Relaxed structures: Ag

In pure Ag, a fraction x of the Ag atoms was replaced by In. Every composition used one cell of 8 atoms, and the atoms and the lattice relaxed.

Ag (P63/mmc), relaxed in HSE03 (our DFT code):
{"group": "P6_3/mmc", "cell": {"a": 2.936, "c": 4.778}, "sites": [["Ag", "2d", "1/3", "2/3", 0.75]]}

In3Ag5 (Amm2), relaxed in PBEsol (VASP):
{"group": "Amm2", "cell": {"a": 4.711, "b": 6.068, "c": 10.412}, "sites": [["Ag", "2a", 0, 0, 0.1641], ["Ag", "4d", 0, 0.2496, 0.9164], ["Ag", "4e", 0.5, 0.2483, 0.0853], ["In", "2a", 0, 0, 0.6551], ["In", "2b", 0.5, 0, 0.3302], ["In", "2b", 0.5, 0, 0.8474]]}

In3Ag5 (Amm2), relaxed in LDA (our DFT code):
{"group": "Amm2", "cell": {"a": 4.646, "b": 5.987, "c": 10.286}, "sites": [["Ag", "2a", 0, 0, 0.1641], ["Ag", "4d", 0, 0.2495, 0.9162], ["Ag", "4e", 0.5, 0.2488, 0.0854], ["In", "2a", 0, 0, 0.6549], ["In", "2b", 0.5, 0, 0.33], ["In", "2b", 0.5, 0, 0.8478]]}

In3Ag5 (Amm2), relaxed in HSE06 (our DFT code):
{"group": "Amm2", "cell": {"a": 4.785, "b": 6.292, "c": 10.397}, "sites": [["Ag", "2a", 0, 0, 0.1636], ["Ag", "4d", 0, 0.2499, 0.4144], ["Ag", "4e", 0.5, 0.2486, 0.0863], ["In", "2a", 0, 0, 0.6544], ["In", "2b", 0.5, 0, 0.3324], ["In", "2b", 0.5, 0, 0.8482]]}

In3Ag5 (Amm2), relaxed in HSE03 (our DFT code):
{"group": "Amm2", "cell": {"a": 4.793, "b": 6.296, "c": 10.418}, "sites": [["Ag", "2a", 0, 0, 0.1637], ["Ag", "4d", 0, 0.25, 0.9146], ["Ag", "4e", 0.5, 0.2482, 0.0862], ["In", "2a", 0, 0, 0.6543], ["In", "2b", 0.5, 0, 0.3324], ["In", "2b", 0.5, 0, 0.8481]]}

InAg (Pmma), relaxed in r2SCAN (our DFT code):
{"group": "Pmma", "cell": {"a": 5.116, "b": 3.105, "c": 5.134}, "sites": [["Ag", "2f", 0.25, 0.5, 0.1593], ["In", "2e", 0.25, 0, 0.6747]]}

InAg (Pmma), relaxed in LDA (our DFT code):
{"group": "Pmma", "cell": {"a": 4.988, "b": 3.036, "c": 5.004}, "sites": [["Ag", "2e", 0.25, 0, 0.1635], ["In", "2f", 0.25, 0.5, 0.6783]]}

InAg (Pmma), relaxed in HSE06 (our DFT code):
{"group": "Pmma", "cell": {"a": 5.064, "b": 3.107, "c": 5.258}, "sites": [["Ag", "2f", 0.25, 0.5, 0.1619], ["In", "2e", 0.25, 0, 0.6773]]}

InAg (Pmma), relaxed in HSE03 (our DFT code):
{"group": "Pmma", "cell": {"a": 5.079, "b": 3.112, "c": 5.26}, "sites": [["Ag", "2f", 0.25, 0.5, 0.1622], ["In", "2e", 0.25, 0, 0.6775]]}

In7Ag (P-6m2), unstable to distortion according to a learned potential, relaxed in PBEsol (VASP) (doubtful: the k-mesh, or the interpolation on it, may be too coarse):
{"group": "P-6m2", "cell": {"a": 6.565, "c": 5.226}, "sites": [["Ag", "1b", 0, 0, 0.5], ["In", "1c", "1/3", "2/3", 0], ["In", "3j", 0.322, 0.161, 0], ["In", "3k", 0.5007, 0.0014, 0.5]]}

In7Ag (P-6m2), unstable to distortion according to a learned potential, relaxed in LDA (our DFT code) (doubtful: the k-mesh, or the interpolation on it, may be too coarse):
{"group": "P-6m2", "cell": {"a": 6.48, "c": 5.151}, "sites": [["Ag", "1b", 0, 0, 0.5], ["In", "1c", "1/3", "2/3", 0], ["In", "3j", 0.3212, 0.1606, 0], ["In", "3k", 0.5008, 0.0016, 0.5]]}

In7Ag (P-6m2), unstable to distortion according to a learned potential, relaxed in HSE06 (our DFT code):
{"group": "P-6m2", "cell": {"a": 6.646, "c": 5.352}, "sites": [["Ag", "1a", 0, 0, 0], ["In", "1f", "2/3", "1/3", 0.5], ["In", "3j", 0.5, 0, 0], ["In", "3k", 0.1623, 0.3246, 0.5]]}

In7Ag (P-6m2), unstable to distortion according to a learned potential, relaxed in HSE03 (our DFT code):
{"group": "P-6m2", "cell": {"a": 6.656, "c": 5.358}, "sites": [["Ag", "1b", 0, 0, 0.5], ["In", "1c", "1/3", "2/3", 0], ["In", "3j", 0.3245, 0.1622, 0], ["In", "3k", 0.5, 0, 0.5]]}

In (P63/mmc), relaxed in r2SCAN (our DFT code):
{"group": "P6_3/mmc", "cell": {"a": 3.335, "c": 5.488}, "sites": [["In", "2d", "1/3", "2/3", 0.75]]}

In (P63/mmc), relaxed in HSE03 (our DFT code) (doubtful: the k-mesh, or the interpolation on it, may be too coarse):
{"group": "P6_3/mmc", "cell": {"a": 3.332, "c": 5.623}, "sites": [["In", "2d", "1/3", "2/3", 0.75]]}
